HgGaAlTe2Se2 (C2)

This crystal was built from HgGaAlTe4 (I-4) by replacing 50% of the Te by Se in an ordered pattern.

Method
We optimised the atoms and lattice with plane-wave r2SCAN in our DFT code, keeping the symmetry. We then ran the hybrid HSE06 (our DFT code) on the result. For comparison we relaxed it with PBEsol (our DFT code).

Computing times, on virtual CPUs of a shared AMD EPYC server
Method | k-points | One run
r2SCAN (our DFT code) | 5×5×5 | 1.8 min on 1 CPU
PBEsol (our DFT code) | 5×5×5 | 72 s on 1 CPU
r2SCAN+D3(BJ) (our DFT code) | 5×5×5 | 60 s on 1 CPU
rMS-RPBEl (VASP) | 5×5×5 | not given
HISS (our DFT code) | 3×3×3 | 89 s on 1 CPU
HSE06 (our DFT code) | 3×3×3 | 80 s on 1 CPU
One run is the wall time to compute the 7-atom cell from scratch, at fixed geometry with those k-points, plus any analysis of its bands, orbitals and charges, which differs between methods.

Spin-orbit coupling is left out of the properties listed below, though the crystal holds Hg and Te.

Structure
The crystal is monoclinic (C2). Its primitive cell in JSON:
{"lattice_angstrom": [[5.6454, -2.9911, 2.9425], [5.6454, 2.9911, -2.9425], [-5.6454, 3.1162, 3.0674]], "species": ["Al", "Ga", "Se", "Se", "Te", "Te", "Hg"], "fractional": [[0.5125, 0.5125, 0.0], [0.2425, 0.7425, 0.5], [0.3974, 0.8621, 0.9857], [0.8765, 0.4117, 0.0143], [0.1148, 0.1478, 0.5373], [0.6105, 0.5775, 0.4627], [0.9958, 0.9958, 0.0]]}

Stability
At 0 K, r2SCAN finds no imaginary vibration at the zone centre. Its r2SCAN energy of mixing from HgGaAlTe4 and HgGaAlSe4 in the I-4 structure is +9 meV/atom.

Properties
Property | r2SCAN | HSE06 | PBEsol
Band gap (eV) | 1.43 | 1.82 | 0.98
Formation energy (eV/atom) | −0.563 | n/a | −0.432
Volume per atom (Å³) | 29.59 | n/a | 28.50
Mean static permittivity | 12.8 | n/a | n/a
Bulk modulus (GPa) | n/a | n/a | 34
Harmonic-mean hole mass (m_e) | 0.31 | n/a | 0.22

In r2SCAN the gap is direct; the valence edge is mainly Te p and Se p.